Computed properties of WHf3S8 (Imm2)

WHf3S8 was built from WMo3S8 (Imm2; itself made from MoS2 by substitution) by replacing Mo by Hf.

The geometry is from PBE+D3(BJ) (VASP, 450 eV cutoff) under symmetry constraints.

Computing times, on virtual CPUs of a shared server
Method | k-points | One run
PBE+D3(BJ) (VASP) | 11×11×11 | 4 min on 12 CPUs
One run is the wall time to compute the 12-atom cell from scratch, at fixed geometry with those k-points, plus any analysis of its bands, orbitals and charges, which differs between methods.

The density of states is a broadened average over interpolated bands, and can be 20% or more from the value at the Fermi level itself. The formation energy's elemental references include the S8 molecule.

Property | PBE+D3(BJ)
Formation energy (eV/atom) | −1.275
Volume per atom (Å³) | 20.14
Density of states within 0.4 eV of E_F (states/eV per atom) | 0.33

It has no band gap in PBE+D3(BJ), and the states at the Fermi level are mainly W d, S p and Hf d.

The crystal is orthorhombic (Imm2). Its primitive cell in POSCAR format:
WHf3S8
1.0
0 -3.3944 0
-5.9544 0 0
-2.9772 1.6972 -11.9595
S Hf W
8 3 1
Direct
0.5649 0.7831 0.1297
0.1823 0.4758 0.3646
0.4351 0.9128 0.8703
0.3147 0.3602 0.6294
0.0634 0.2528 0.1268
0.6853 0.9895 0.3706
0.9366 0.3796 0.8732
0.8177 0.8404 0.6354
0.745 0.5894 0.49
0 0.6704 0
0.255 0.0794 0.51
0.5 0.1665 0